Relaxed structures: CoAl

In CoAl, every Co atom was replaced by Ni or Ir. Each began in the structure of CoAl, and the atoms and the lattice relaxed within its symmetry.

IrAl (Pm-3m), held on the lattice of CoAl, relaxed in PBEsol (VASP):
{"group": "Pm-3m", "cell": {"a": 2.822}, "sites": [["Al", "1a", 0, 0, 0], ["Ir", "1b", 0.5, 0.5, 0.5]]}
